Relaxed structures from a DFT study of Ta on Si's site in Si3N4 (P63/m)

They can include metastable forms and reference structures, such as a clean host or a free molecule. Learned potentials proposed many of the starting structures, and made any amorphous part.

A periodic cell (N48Si35Ta, charge +1), relaxed in r2SCAN:
84
Lattice="3.8028 -6.5866 5.8122 -7.6055 0 5.8122 -3.8028 -6.5866 -5.8122" pbc="T T T"
N -2.77 -8.772 -2.178
N -2.422 -4.602 -2.171
N -6.242 -6.42 -2.137
Si -4.015 -3.923 -2.08
N -1.123 -11.043 -0.926
Si -3.578 -9.284 -0.734
N -5.146 -8.553 -0.71
N -9.005 -6.801 -0.734
N -1.441 -6.768 -0.734
Si -6.22 -5.447 -0.7
Si -1.584 -5.04 -0.714
N -4.816 -4.432 -0.659
N -1.372 -1.961 -0.736
Ta -0.326 -10.489 0.73
N -2.688 -8.86 0.729
N -7.592 -8.78 0.721
N 0.043 -8.605 0.725
Si -6.003 -8.108 0.731
Si -8.975 -7.741 0.725
Si -1.403 -7.662 0.73
N -6.201 -6.39 0.745
N -2.411 -4.591 0.74
N -3.791 -2.191 0.727
Si -2.196 -1.521 0.727
Si -4.002 -3.908 0.763
Si -2.515 -12.077 2.234
Si -5.422 -11.667 2.162
N -3.838 -10.99 2.177
Si -3.583 -9.283 2.189
N -5.152 -8.55 2.176
N -9.006 -6.799 2.187
N -1.445 -6.771 2.194
Si -6.211 -5.436 2.185
Si 1.383 -5.415 2.162
Si -9.153 -5.083 2.218
Si -1.586 -5.043 2.192
N -7.585 -4.387 2.191
N -4.817 -4.412 2.191
N 0.006 -4.381 2.185
Si -7.378 -2.672 2.18
Si 0.221 -2.666 2.177
N -1.363 -1.959 2.184
N -1.124 -11.053 2.381
Si -7.813 -10.49 3.537
N -6.239 -11.211 3.622
N -7.594 -8.782 3.638
N -2.774 -8.775 3.632
N -0.008 -8.803 3.624
Si -5.996 -8.098 3.63
Si 1.588 -8.129 3.616
Si -8.985 -7.742 3.637
Si -1.383 -7.744 3.633
N -6.195 -6.38 3.636
N 1.354 -6.417 3.584
N -2.428 -4.604 3.637
Si -4.011 -3.909 3.627
N -6.578 -2.17 3.63
N -3.791 -2.205 3.628
Si -2.201 -1.544 3.648
Si -5.169 -1.165 3.628
Si -5.355 -11.675 5.045
Si 1.292 -5.488 5.03
N -3.786 -10.977 5.076
Si -3.577 -9.263 5.086
N -5.158 -8.55 5.081
N -1.399 -6.798 5.084
Si -6.216 -5.406 5.068
Si -1.617 -5.077 5.083
N -7.6 -4.376 5.085
N -4.824 -4.389 5.061
N -0.03 -4.403 5.085
Si -7.387 -2.66 5.082
N -6.159 -11.247 6.538
N -2.774 -8.765 6.538
Si -5.936 -8.028 6.53
Si -1.374 -7.748 6.537
N 1.432 -6.364 6.537
N -6.147 -6.331 6.519
N -2.447 -4.63 6.528
Si -4.017 -3.904 6.5
N -6.581 -2.163 6.537
N -4.825 -4.398 7.936
N -5.163 -8.555 7.981
N -1.393 -6.796 7.987

A periodic cell (N48Si35Ta, charge -1), relaxed in r2SCAN:
84
Lattice="3.8028 -6.5866 5.8122 -7.6055 0 5.8122 -3.8028 -6.5866 -5.8122" pbc="T T T"
N -2.782 -8.753 -2.182
N -6.274 -6.397 -2.198
N -2.392 -4.577 -2.147
Si -3.98 -3.913 -2.032
N -1.067 -11.05 -1.069
Si -6.246 -5.447 -0.756
Si -3.59 -9.283 -0.736
N -5.149 -8.517 -0.719
N -9.028 -6.796 -0.743
N -1.47 -6.756 -0.74
Si -1.572 -5.032 -0.712
N -1.387 -2.011 -0.732
N -4.819 -4.459 -0.634
Ta -0.572 -10.484 0.724
N -2.682 -8.856 0.727
N -7.596 -8.769 0.701
N -0.005 -8.558 0.729
Si -6.009 -8.086 0.721
Si -8.987 -7.727 0.72
Si -1.407 -7.64 0.734
N -6.234 -6.375 0.73
N -2.409 -4.593 0.75
N -3.833 -2.249 0.744
Si -2.234 -1.601 0.729
Si -4.025 -3.954 0.78
Si -2.417 -11.983 2.071
Si -5.391 -11.668 2.158
N -3.833 -10.98 2.169
Si -3.588 -9.29 2.185
N -5.145 -8.515 2.168
N -9.02 -6.787 2.182
N -1.486 -6.761 2.213
Si -6.254 -5.429 2.181
Si 1.408 -5.421 2.213
Si -9.224 -5.059 2.176
Si -1.578 -5.036 2.204
N -7.624 -4.382 2.188
N -4.832 -4.442 2.211
N 0.016 -4.387 2.187
Si -7.414 -2.669 2.184
Si 0.217 -2.674 2.181
N -1.381 -2.011 2.188
N -1.056 -11.086 2.511
Si -7.769 -10.474 3.486
N -6.206 -11.187 3.593
N -7.589 -8.757 3.594
N -2.791 -8.773 3.639
Si -5.999 -8.082 3.629
Si 1.575 -8.082 3.641
Si -8.99 -7.73 3.631
Si -1.395 -7.745 3.645
N -6.212 -6.367 3.643
N 1.356 -6.386 3.644
N -2.431 -4.6 3.642
Si -4.011 -3.907 3.626
N -6.588 -2.177 3.631
N -3.801 -2.202 3.623
Si -2.214 -1.499 3.628
Si -5.178 -1.157 3.623
N -0.012 -8.783 3.673
Si -5.414 -11.654 5.078
N -3.817 -10.977 5.084
Si -3.604 -9.269 5.089
N -5.175 -8.534 5.085
N -1.441 -6.803 5.096
Si -6.206 -5.412 5.093
Si -1.601 -5.076 5.083
N -7.585 -4.382 5.107
N -4.819 -4.391 5.054
N -0.039 -4.389 5.07
Si -7.394 -2.666 5.086
Si 1.387 -5.384 5.192
N -6.244 -11.263 6.531
N -2.799 -8.772 6.542
Si -5.993 -8.046 6.542
Si -1.388 -7.763 6.539
N 1.356 -6.503 6.533
N -6.13 -6.329 6.544
N -2.435 -4.616 6.524
Si -4.005 -3.898 6.482
N -6.588 -2.161 6.538
N -4.815 -4.379 7.899
N -5.185 -8.538 7.996
N -1.432 -6.806 7.979

A periodic cell (N48Si35Ta, charge -1, atomic moments summing to 1.3 μB), relaxed in r2SCAN:
84
Lattice="3.8028 -6.5866 5.8122 -7.6055 0 5.8122 -3.8028 -6.5866 -5.8122" pbc="T T T"
N -2.784 -8.761 -2.179
N -2.387 -4.561 -2.158
N -6.31 -6.434 -2.136
Si -4.009 -3.972 -2.082
N -1.098 -11.152 -1.036
Si -3.577 -9.297 -0.733
N -5.149 -8.547 -0.71
N -9.025 -6.791 -0.734
N -1.49 -6.744 -0.746
Si -6.246 -5.448 -0.715
Si -1.58 -5.021 -0.72
N -1.386 -1.969 -0.74
N -4.816 -4.465 -0.638
Ta -0.547 -10.338 0.727
N -2.681 -8.852 0.725
N -7.6 -8.77 0.711
N 0.045 -8.447 0.736
Si -6.008 -8.101 0.732
Si -8.987 -7.72 0.727
Si -1.408 -7.62 0.732
N -6.22 -6.388 0.747
N -2.405 -4.572 0.745
N -3.812 -2.212 0.732
Si -2.22 -1.533 0.724
Si -4.014 -3.926 0.765
Si -2.466 -12.061 2.204
Si -5.406 -11.663 2.167
N -3.829 -10.995 2.162
Si -3.578 -9.299 2.186
N -5.15 -8.542 2.175
N -9.013 -6.787 2.19
N -1.514 -6.752 2.214
Si -6.24 -5.433 2.188
Si 1.397 -5.41 2.179
Si -9.219 -5.049 2.169
Si -1.589 -5.03 2.2
N -7.604 -4.387 2.198
N -4.823 -4.43 2.199
N 0.007 -4.377 2.186
Si -7.394 -2.677 2.183
Si 0.214 -2.661 2.179
N -1.377 -1.969 2.186
N -1.066 -11.201 2.477
Si -7.8 -10.519 3.543
N -6.207 -11.184 3.606
N -7.601 -8.786 3.637
N -2.784 -8.789 3.634
N -0.03 -8.827 3.634
Si -6.006 -8.102 3.638
Si 1.559 -8.133 3.609
Si -1.394 -7.758 3.629
Si -8.989 -7.735 3.638
N -6.206 -6.377 3.643
N 1.289 -6.432 3.579
N -2.428 -4.583 3.644
Si -4.014 -3.903 3.623
N -6.58 -2.175 3.632
N -3.805 -2.203 3.62
Si -2.215 -1.533 3.648
Si -5.177 -1.15 3.632
Si -5.418 -11.643 5.097
N -3.806 -10.979 5.081
Si -3.59 -9.274 5.088
N -5.147 -8.522 5.081
N -1.436 -6.805 5.084
Si 1.33 -5.47 5.051
Si -6.205 -5.398 5.077
Si -1.613 -5.079 5.085
N -7.59 -4.371 5.1
N -4.82 -4.377 5.053
N -0.037 -4.408 5.08
Si -7.396 -2.652 5.083
N -6.214 -11.212 6.538
N -2.78 -8.778 6.541
Si -5.945 -8.01 6.534
Si -1.386 -7.754 6.536
N 1.368 -6.41 6.532
N -6.088 -6.297 6.523
N -2.444 -4.624 6.527
Si -4.013 -3.898 6.497
N -6.592 -2.155 6.538
N -4.821 -4.382 7.918
N -5.155 -8.528 7.986
N -1.425 -6.8 7.982

A periodic cell (N48Si35Ta, charge -3), relaxed in r2SCAN:
84
Lattice="3.8028 -6.5866 5.8122 -7.6055 0 5.8122 -3.8028 -6.5866 -5.8122" pbc="T T T"
N -4.472 -5.092 -3.311
N -2.822 -8.716 -2.211
N -6.35 -6.415 -2.166
N -2.266 -4.494 -2.12
Si -3.936 -4.077 -2.092
N -1.106 -11.035 -0.914
Si -3.645 -9.242 -0.771
N -1.447 -6.716 -0.756
N -5.222 -8.549 -0.742
N -9.048 -6.77 -0.733
Si -6.27 -5.456 -0.744
Si -1.521 -5.009 -0.702
N -4.805 -4.493 -0.66
N -1.382 -1.989 -0.745
N -2.747 -8.718 0.575
N -7.632 -8.764 0.688
N 0.023 -8.508 0.69
Si -8.991 -7.704 0.724
Si -1.398 -7.637 0.706
N -6.246 -6.376 0.727
N -3.834 -2.234 0.712
Si -2.241 -1.56 0.705
Si -6.002 -8.109 0.772
N -2.394 -4.581 0.751
Si -4.017 -3.946 0.752
Ta -0.673 -10.368 0.962
Si -2.356 -12.005 2.099
Si -2.884 -9.63 2.093
Si -5.404 -11.63 2.203
N -3.828 -11.055 2.237
N -5.21 -8.551 2.162
N -9.016 -6.765 2.184
N -1.456 -6.762 2.204
Si -6.234 -5.445 2.182
Si 1.402 -5.414 2.197
Si -9.2 -5.024 2.167
Si -1.582 -5.045 2.21
N -7.577 -4.374 2.201
N -4.811 -4.442 2.194
N 0.009 -4.371 2.193
Si -7.394 -2.668 2.168
Si 0.192 -2.645 2.167
N -1.413 -1.985 2.172
N -6.251 -11.193 3.639
Si -7.819 -10.476 3.608
N -0.002 -8.883 3.602
N -7.628 -8.758 3.638
Si -5.99 -8.111 3.568
Si 1.571 -8.135 3.605
Si -1.371 -7.792 3.618
Si -8.999 -7.714 3.631
N -6.207 -6.363 3.649
N 1.335 -6.414 3.615
N -2.434 -4.602 3.646
Si -4.014 -3.905 3.627
N -6.589 -2.162 3.628
N -3.833 -2.202 3.601
Si -2.253 -1.497 3.631
Si -5.189 -1.127 3.627
N -2.761 -8.779 3.657
Si -3.614 -9.253 5.049
Si -5.429 -11.607 5.124
N -3.81 -10.961 5.085
N -5.168 -8.511 5.064
N -1.408 -6.807 5.074
Si -6.184 -5.412 5.087
Si 1.343 -5.415 5.112
Si -1.61 -5.079 5.098
N -7.542 -4.359 5.14
N -4.801 -4.388 5.07
N -0.051 -4.376 5.076
Si -7.387 -2.646 5.081
N -2.795 -8.766 6.525
Si -5.977 -8.044 6.512
Si -1.398 -7.748 6.532
N 1.343 -6.466 6.492
N -6.099 -6.314 6.541
N -2.45 -4.633 6.54
Si -4.011 -3.886 6.526
N -6.606 -2.132 6.536
N -6.185 -11.141 6.558
N -5.155 -8.519 7.974
N -1.464 -6.794 7.977
N -4.821 -4.375 7.961

A periodic cell (N48Si35Ta, charge -2, atomic moments summing to 0.7 μB), relaxed in r2SCAN:
84
Lattice="3.8028 -6.5866 5.8122 -7.6055 0 5.8122 -3.8028 -6.5866 -5.8122" pbc="T T T"
N -2.792 -8.751 -2.179
N -6.332 -6.399 -2.198
N -2.349 -4.542 -2.137
Si -3.974 -3.975 -2.064
N -1.015 -11.19 -1.076
Si -6.259 -5.451 -0.768
Si -3.605 -9.277 -0.736
N -5.168 -8.513 -0.726
N -9.043 -6.784 -0.737
N -1.482 -6.744 -0.744
Si -1.561 -5.023 -0.71
N -1.394 -2.005 -0.733
N -4.816 -4.486 -0.642
Ta -0.622 -10.39 0.729
N -7.609 -8.764 0.705
N -2.715 -8.815 0.716
N 0.009 -8.485 0.733
Si -6.02 -8.082 0.72
Si -8.997 -7.714 0.725
Si -1.417 -7.627 0.734
N -6.245 -6.374 0.731
N -3.846 -2.265 0.738
Si -2.252 -1.602 0.725
N -2.406 -4.587 0.752
Si -4.03 -3.967 0.768
Si -2.395 -11.96 2.024
Si -5.381 -11.658 2.162
N -3.828 -10.97 2.171
Si -3.593 -9.284 2.176
N -5.16 -8.514 2.169
N -9.022 -6.78 2.189
N -1.51 -6.756 2.218
Si -6.259 -5.431 2.183
Si 1.404 -5.42 2.225
Si -9.232 -5.039 2.17
Si -1.583 -5.034 2.209
N -4.829 -4.453 2.208
N -7.615 -4.378 2.197
N 0.011 -4.382 2.186
Si -7.412 -2.667 2.185
Si 0.206 -2.668 2.183
N -1.392 -2.005 2.186
N -0.938 -11.296 2.511
Si -7.771 -10.512 3.52
N -6.179 -11.16 3.592
N -7.605 -8.775 3.616
N -2.793 -8.782 3.63
Si -6.014 -8.092 3.635
Si 1.553 -8.092 3.634
Si -1.392 -7.759 3.636
Si -8.995 -7.731 3.637
N -6.22 -6.37 3.648
N 1.296 -6.402 3.637
N -2.437 -4.593 3.643
Si -4.016 -3.903 3.622
N -6.589 -2.173 3.635
N -3.814 -2.2 3.617
Si -2.232 -1.485 3.624
Si -5.183 -1.142 3.627
N -0.028 -8.823 3.654
Si -5.428 -11.63 5.098
N -3.816 -10.97 5.087
Si -3.602 -9.269 5.086
N -5.165 -8.517 5.084
N -1.453 -6.807 5.089
Si -6.199 -5.406 5.097
Si -1.604 -5.078 5.081
N -7.575 -4.375 5.12
N -4.814 -4.385 5.054
N -0.051 -4.381 5.062
Si -7.399 -2.657 5.088
Si 1.385 -5.374 5.219
N -6.233 -11.207 6.54
N -2.799 -8.773 6.541
Si -5.982 -8.028 6.545
Si -1.388 -7.761 6.537
N 1.281 -6.526 6.528
N -6.103 -6.309 6.545
N -2.435 -4.614 6.525
Si -4.008 -3.897 6.493
N -6.597 -2.152 6.543
N -4.817 -4.378 7.908
N -5.174 -8.522 7.999
N -1.448 -6.8 7.977

A periodic cell (N48Si35Ta, atomic moments summing to 0.7 μB), relaxed in r2SCAN:
84
Lattice="3.8028 -6.5866 5.8122 -7.6055 0 5.8122 -3.8028 -6.5866 -5.8122" pbc="T T T"
N -2.771 -8.764 -2.18
N -2.408 -4.59 -2.164
N -6.255 -6.426 -2.141
Si -4.003 -3.925 -2.057
N -1.12 -11.042 -1.012
Si -3.569 -9.292 -0.734
N -5.137 -8.549 -0.71
N -9.004 -6.806 -0.74
N -1.458 -6.758 -0.74
Si -6.227 -5.448 -0.709
Si -1.577 -5.034 -0.719
N -1.372 -1.972 -0.737
N -4.813 -4.442 -0.637
Ta -0.452 -10.471 0.728
N -2.672 -8.868 0.73
N -7.587 -8.779 0.71
N 0.021 -8.561 0.729
Si -5.997 -8.105 0.73
Si -8.972 -7.736 0.723
Si -1.4 -7.645 0.731
N -6.205 -6.39 0.746
N -2.402 -4.585 0.744
N -3.794 -2.201 0.735
Si -2.198 -1.53 0.726
Si -4.002 -3.917 0.773
Si -2.472 -12.057 2.215
Si -5.406 -11.671 2.163
N -3.828 -10.996 2.168
Si -3.574 -9.295 2.189
N -5.141 -8.545 2.174
N -9.002 -6.799 2.187
N -1.471 -6.763 2.205
Si -6.224 -5.434 2.187
Si 1.399 -5.418 2.168
Si -9.189 -5.075 2.187
Si -1.579 -5.037 2.197
N -7.599 -4.39 2.19
N -4.817 -4.421 2.199
N 0.016 -4.382 2.186
Si -7.389 -2.677 2.18
Si 0.226 -2.666 2.177
N -1.363 -1.972 2.185
N -1.12 -11.06 2.462
Si -7.793 -10.49 3.514
N -6.221 -11.206 3.61
N -7.586 -8.776 3.618
N -2.778 -8.776 3.637
N -0.009 -8.799 3.649
Si -5.991 -8.097 3.63
Si 1.584 -8.124 3.617
Si -8.979 -7.738 3.635
Si -1.386 -7.747 3.636
N -6.194 -6.379 3.638
N 1.348 -6.418 3.587
N -2.42 -4.597 3.641
Si -4.006 -3.912 3.627
N -6.576 -2.176 3.627
N -3.789 -2.209 3.625
Si -2.199 -1.539 3.647
Si -5.167 -1.165 3.625
Si 1.335 -5.464 5.046
Si -5.385 -11.671 5.072
N -3.796 -10.982 5.079
Si -3.586 -9.271 5.088
N -5.16 -8.546 5.083
N -1.412 -6.801 5.089
Si -6.207 -5.409 5.075
Si -1.604 -5.078 5.085
N -7.59 -4.378 5.092
N -4.817 -4.391 5.056
N -0.023 -4.407 5.084
Si -7.385 -2.661 5.081
N -6.199 -11.275 6.534
N -2.778 -8.773 6.539
Si -5.963 -8.041 6.532
Si -1.378 -7.755 6.537
N 1.434 -6.386 6.535
N -6.131 -6.33 6.522
N -2.436 -4.626 6.526
Si -4.006 -3.904 6.49
N -6.578 -2.163 6.535
N -4.815 -4.393 7.913
N -5.166 -8.551 7.982
N -1.402 -6.803 7.983

A periodic cell (N48Si35Ta, charge -5), relaxed in r2SCAN:
84
Lattice="3.8028 -6.5866 5.8122 -7.6055 0 5.8122 -3.8028 -6.5866 -5.8122" pbc="T T T"
N -3.249 -6.249 -4.877
N -2.776 -8.693 -2.178
N -6.249 -6.387 -2.184
N -2.318 -4.597 -1.911
N -1.18 -10.916 -0.876
N -8.957 -6.696 -0.785
Si -6.203 -5.37 -0.758
N -4.754 -4.433 -0.755
Si -3.57 -9.239 -0.722
N -5.162 -8.515 -0.721
N -1.323 -1.928 -0.719
N -1.332 -6.831 -0.645
Si -1.506 -5.12 -0.581
N -7.632 -8.685 0.712
N -2.774 -8.739 0.728
Si -6.072 -8.058 0.73
N -6.17 -6.317 0.717
Si -3.977 -3.945 0.678
N -3.751 -2.215 0.712
Si -2.178 -1.474 0.725
N 0.122 -8.752 0.768
Si -1.273 -7.84 0.761
Si -9.452 -7.311 0.788
N -2.384 -4.634 0.82
Ta 0.267 -11.003 0.851
N -3.932 -10.977 2.108
Si -2.527 -11.976 2.188
Si -3.562 -9.291 2.173
N -5.146 -8.505 2.165
N -1.371 -6.818 2.199
Si -6.242 -5.397 2.178
Si -1.558 -5.105 2.23
N -4.798 -4.4 2.154
N 0.016 -4.39 2.23
Si 0.232 -2.665 2.193
Si -7.339 -2.637 2.204
N -1.363 -1.962 2.187
N -8.816 -6.688 2.312
Si -9.276 -4.92 2.298
N -7.56 -4.318 2.269
N -1.393 -10.805 2.355
Si -0.077 -10.558 3.407
N -6.275 -11.206 3.463
N 0.047 -8.794 3.649
N -2.797 -8.695 3.63
Si -5.978 -8.087 3.628
Si 1.61 -8.096 3.633
Si -1.332 -7.782 3.634
N -6.13 -6.351 3.642
N 1.379 -6.382 3.617
N -2.439 -4.637 3.631
Si -4.006 -3.891 3.599
N -3.778 -2.189 3.594
Si -2.2 -1.494 3.641
Si -7.821 -10.483 3.653
N -7.558 -8.765 3.661
Si -8.914 -7.704 3.657
N -6.537 -2.145 3.668
Si -5.136 -1.105 3.664
Si -5.514 -11.508 5.048
N -3.788 -10.924 5.009
N -4.808 -4.345 5.046
Si -3.563 -9.239 5.077
N -5.113 -8.481 5.087
N -1.387 -6.801 5.078
Si -6.156 -5.407 5.094
Si 1.359 -5.384 5.065
Si -1.621 -5.075 5.08
N -0.059 -4.368 5.078
Si -7.356 -2.676 5.112
N -7.543 -4.396 5.169
N -2.74 -8.755 6.537
Si -1.325 -7.761 6.526
N 1.309 -6.361 6.528
N -6.089 -6.331 6.545
N -2.517 -4.65 6.464
Si -4.044 -3.765 6.517
Si -5.974 -8.078 6.552
N -6.545 -2.257 6.561
Si -1.675 -5.09 7.899
N -5.084 -8.463 8.013
N -1.4 -6.813 7.96
Si -6.169 -5.393 7.999
N -4.828 -4.33 7.954

A periodic cell (N48Si35Ta, charge -4, atomic moments summing to 0.6 μB), relaxed in r2SCAN:
84
Lattice="3.8028 -6.5866 5.8122 -7.6055 0 5.8122 -3.8028 -6.5866 -5.8122" pbc="T T T"
N -2.779 -8.692 -2.178
N -6.225 -6.382 -2.163
Si -3.994 -3.931 -2.148
N -2.414 -4.613 -1.968
N -1.181 -10.927 -0.913
N -8.856 -6.7 -0.821
Si -3.572 -9.234 -0.72
N -5.171 -8.522 -0.71
N -1.348 -6.815 -0.66
Si -6.238 -5.392 -0.724
N -4.812 -4.395 -0.657
N -1.339 -1.933 -0.72
Si -1.557 -5.104 -0.625
N -7.667 -8.671 0.714
N -2.771 -8.735 0.731
Si -6.083 -8.063 0.733
Si -9.324 -7.392 0.747
N -6.18 -6.327 0.739
N -3.756 -2.191 0.728
Si -2.173 -1.465 0.73
Ta 0.222 -11.109 0.75
N 0.106 -8.773 0.767
Si -1.272 -7.83 0.751
N -10.761 -6.299 0.781
N -2.405 -4.63 0.807
Si -3.986 -3.914 0.754
N -3.853 -10.956 2.13
Si -2.454 -11.973 2.213
Si -3.584 -9.248 2.169
N -5.167 -8.511 2.169
N -1.37 -6.807 2.189
Si -6.254 -5.4 2.196
Si 1.418 -5.399 2.182
Si -1.565 -5.094 2.218
N -4.82 -4.388 2.191
N 0.007 -4.384 2.221
Si 0.236 -2.662 2.187
Si -7.352 -2.631 2.201
N -1.355 -1.947 2.186
N -8.813 -6.699 2.307
Si -9.265 -4.951 2.267
N -7.577 -4.319 2.256
N -1.191 -10.918 2.394
N -6.249 -11.197 3.456
Si -7.812 -10.488 3.623
N -2.786 -8.705 3.625
Si -5.99 -8.084 3.639
Si 1.607 -8.092 3.633
Si -1.344 -7.752 3.628
N -6.146 -6.352 3.65
N 1.363 -6.384 3.614
N -2.445 -4.638 3.628
Si -4.011 -3.892 3.623
N -3.77 -2.195 3.592
Si -2.195 -1.496 3.645
Si -5.122 -1.107 3.641
N -7.562 -8.772 3.652
N 0.031 -8.783 3.681
Si -8.918 -7.71 3.656
N -6.542 -2.133 3.659
Si -5.471 -11.534 5.019
N -3.78 -10.915 5.023
Si -3.567 -9.228 5.081
N -5.115 -8.474 5.089
N -1.392 -6.786 5.078
Si -6.19 -5.405 5.097
Si 1.351 -5.388 5.054
Si -1.62 -5.057 5.075
N -7.586 -4.388 5.128
N -4.823 -4.354 5.062
N -0.053 -4.363 5.076
Si -7.363 -2.669 5.105
N -2.746 -8.74 6.54
Si -1.335 -7.74 6.526
N -6.129 -6.335 6.542
N 1.348 -6.34 6.538
N -2.485 -4.599 6.472
Si -4.053 -3.773 6.519
Si -5.995 -8.084 6.55
N -6.535 -2.279 6.553
Si -1.621 -5.061 7.896
N -4.828 -4.353 7.945
N -5.103 -8.469 8.01
N -1.382 -6.788 7.952

A periodic cell (N96Si71Ta, charge +1), relaxed in r2SCAN:
168
Lattice="0 13.1731 0 11.4083 6.5866 0 -3.8028 6.5866 -11.6244" pbc="T T T"
N -2.375 8.512 -10.898
N 1.015 10.992 -10.9
N 3.803 10.985 -10.896
Si -2.146 11.738 -10.902
Si 5.399 11.652 -10.897
Si 2.415 12.011 -10.901
N -2.348 13.438 -10.905
N 5.225 13.396 -10.899
N 1.341 15.127 -10.904
Si -0.227 15.858 -10.907
Ta 7.268 15.854 -10.897
N 4.9 17.487 -10.895
N -2.789 17.598 -10.898
N 0.004 17.57 -10.9
N 7.637 17.734 -10.896
Si 1.594 18.244 -10.894
Si -1.379 18.606 -10.898
Si 6.189 18.678 -10.894
N 1.404 19.965 -10.89
N 5.18 21.747 -10.891
Si 3.593 22.44 -10.889
N -1.372 11.213 -9.451
Si 2.168 14.678 -9.451
N -1.407 6.372 -9.435
Si -1.562 8.085 -9.405
N 0.006 8.784 -9.433
N 2.785 8.757 -9.443
Si 0.211 10.499 -9.443
N 6.225 11.211 -9.438
N 2.389 12.959 -9.449
Si 5.082 14.271 -9.389
Si -2.421 14.357 -9.445
N -1.028 15.376 -9.449
N 3.756 15.356 -9.448
Si 4.009 17.063 -9.432
N 2.443 17.798 -9.45
N 6.154 19.573 -9.429
Si 1.388 20.912 -9.439
Si 6.007 21.303 -9.433
N 7.599 21.968 -9.442
Si 7.814 23.685 -9.443
N 6.475 15.299 -9.246
Si -1.382 5.423 -7.98
N -2.436 8.55 -7.974
Si 3.582 9.25 -7.985
N 1.011 10.994 -7.992
N 3.788 10.96 -7.992
Si 5.379 11.622 -7.975
Si -2.218 11.656 -7.999
Si 2.416 12.009 -7.992
N -2.406 13.378 -8.012
N 1.358 15.133 -7.996
Si -0.215 15.855 -8.003
N 0.007 17.567 -7.992
N 4.816 17.57 -7.987
N 7.593 17.553 -7.995
Si 1.598 18.242 -7.991
Si 6.208 18.602 -7.985
N 1.411 19.963 -7.99
N 5.173 21.739 -7.981
N 8.62 24.171 -7.986
N 5.151 13.336 -7.949
Si 7.387 15.84 -7.886
N -1.387 11.195 -6.551
N -1.03 15.345 -6.566
Si 8.978 20.908 -6.556
N -1.411 6.375 -6.53
Si 1.375 7.735 -6.535
Si -1.593 8.097 -6.518
N -0.006 8.777 -6.535
N 2.778 8.751 -6.536
Si 0.201 10.494 -6.541
Si 7.811 10.493 -6.534
N 6.224 11.19 -6.527
N 2.383 12.959 -6.544
Si 5.165 14.309 -6.507
Si 2.204 14.681 -6.55
N 6.575 15.323 -6.469
N 3.795 15.359 -6.541
Si 4.004 17.075 -6.533
N 2.425 17.786 -6.537
N 6.184 19.547 -6.536
Si 6.009 21.275 -6.533
N 7.601 21.95 -6.54
N -0.005 4.383 -5.088
Si 1.585 5.063 -5.086
Si -1.388 5.423 -5.08
N 1.403 6.786 -5.083
N 5.17 8.549 -5.085
Si 3.586 9.253 -5.088
N 1.009 10.993 -5.091
N 3.794 10.968 -5.087
N 8.618 10.99 -5.081
Si 5.386 11.641 -5.074
Si 2.414 12.009 -5.092
N 5.197 13.363 -5.061
N 1.371 15.139 -5.102
N 8.978 15.138 -5.069
Si -0.214 15.84 -5.13
N 4.812 17.576 -5.085
N 7.596 17.552 -5.08
Si 9.188 18.228 -5.096
Si 6.215 18.595 -5.084
N 9.001 19.951 -5.112
Si 7.392 15.835 -5.039
Si 2.209 14.683 -3.654
N -1.03 15.325 -3.7
Si 8.968 20.897 -3.665
N 2.418 4.613 -3.63
N 6.185 6.372 -3.635
Si 1.377 7.738 -3.634
Si 6.003 8.096 -3.635
N -0.003 8.776 -3.629
N 2.775 8.76 -3.637
N 7.596 8.772 -3.636
Si 0.206 10.493 -3.638
Si 7.808 10.488 -3.633
N 6.228 11.195 -3.624
N 2.389 12.961 -3.641
N 9.991 12.96 -3.627
Si 5.175 14.318 -3.616
Si 9.816 14.688 -3.623
N 6.578 15.333 -3.602
N 3.797 15.363 -3.633
Si 4.004 17.08 -3.633
N 10.026 17.776 -3.644
Si -0.218 2.669 -2.283
N -0.009 4.382 -2.173
Si 1.587 5.072 -2.181
Si 6.218 5.422 -2.186
N 1.401 6.794 -2.175
N 5.159 8.545 -2.187
Si 3.586 9.268 -2.193
N 1.014 10.999 -2.186
N 3.808 10.979 -2.184
N 8.62 10.983 -2.179
Si 5.4 11.652 -2.172
Si 2.421 12.009 -2.191
Si 10.012 12.016 -2.179
N 5.211 13.374 -2.163
N 1.366 15.137 -2.197
N 8.979 15.153 -2.177
Si 7.387 15.836 -2.162
N 7.59 17.547 -2.175
N 4.814 17.58 -2.183
Si 9.182 18.208 -2.196
N 8.954 19.922 -2.224
N 10.277 8.713 -0.924
Si 8.885 7.686 -0.784
Si 2.24 14.671 -0.767
Si 4.015 3.912 -0.731
N 2.431 4.627 -0.728
N 6.192 6.373 -0.73
Si 1.383 7.771 -0.74
Si 5.97 8.092 -0.731
N -0.006 8.795 -0.727
N 2.776 8.79 -0.742
N 7.559 8.769 -0.728
Si 0.208 10.511 -0.729
Si 7.812 10.476 -0.734
N 6.246 11.211 -0.714
N 2.396 12.958 -0.736
N 9.957 12.986 -0.734
Si 5.19 14.324 -0.717
Si 9.81 14.717 -0.726
N 6.588 15.343 -0.709
N 3.808 15.37 -0.736
N 10.028 17.797 -0.733
